Relaxed structures: CoPtSi4

In CoPtSi4, one Co atom in 4 was replaced by Al, Fe or Ni. All runs used one cell of 24 atoms, in which the atoms and the lattice relaxed.

CoPtSi4 (R-3m), relaxed in PBE:
{"group": "R-3m", "cell": {"a": 3.898, "c": 19.833}, "sites": [["Co", "3a", 0, 0, 0], ["Pt", "3b", 0, 0, 0.5], ["Si", "6c", 0, 0, 0.115], ["Si", "6c", 0, 0, 0.3698]]}

Al substituting for Co in CoPtSi4 (R-3m), 1 in 4, relaxed in PBE:
24
Lattice="-3.9956 6.9305 -0.0206 -3.9956 -6.9305 0.0206 0 4.6001 6.5515" pbc="T T T"
Co -5.852 3.599 0.06
Si -5.846 -1.318 0.604
Si -3.902 2.308 0.733
Si -3.834 -4.461 0.756
Si -2.129 -1.153 0.881
Si -2.006 3.402 2.232
Si -4.073 0.005 2.32
Si -5.974 3.496 2.379
Si -4.218 6.913 2.473
Pt -2.162 5.756 3.056
Pt -3.99 2.299 3.273
Pt -0.022 2.299 3.273
Pt -2.162 -1.159 3.489
Si -4.218 -2.316 4.073
Si -5.974 1.101 4.166
Si -4.073 4.592 4.226
Si -2.006 1.195 4.313
Si -2.129 5.75 5.664
Si -3.902 2.289 5.813
Si -3.834 9.058 5.79
Si -5.846 5.915 5.942
Co -5.852 0.998 6.486
Al -7.983 4.599 6.549
Co -3.976 4.599 6.549

Fe substituting for Co in CoPtSi4 (R-3m), 1 in 4, relaxed in PBE:
{"group": "R-3m", "cell": {"a": 7.807, "c": 19.792}, "sites": [["Co", "9e", 0, 0.5, 0], ["Fe", "3a", 0, 0, 0], ["Pt", "3b", 0, 0, 0.5], ["Pt", "9d", 0, 0.5, 0.5], ["Si", "6c", 0, 0, 0.1145], ["Si", "6c", 0, 0, 0.369], ["Si", "18h", 0.0004, 0.5002, 0.8849], ["Si", "18h", 0.0018, 0.5009, 0.6309]]}

Ni substituting for Co in CoPtSi4 (R-3m), 1 in 4, relaxed in PBE:
{"group": "R-3m", "cell": {"a": 7.832, "c": 19.766}, "sites": [["Co", "9e", 0, 0.5, 0], ["Ni", "3a", 0, 0, 0], ["Pt", "3b", 0, 0, 0.5], ["Pt", "9d", 0, 0.5, 0.5], ["Si", "6c", 0, 0, 0.117], ["Si", "6c", 0, 0, 0.3702], ["Si", "18h", 0.0007, 0.5004, 0.1157], ["Si", "18h", 0.0047, 0.5024, 0.3701]]}
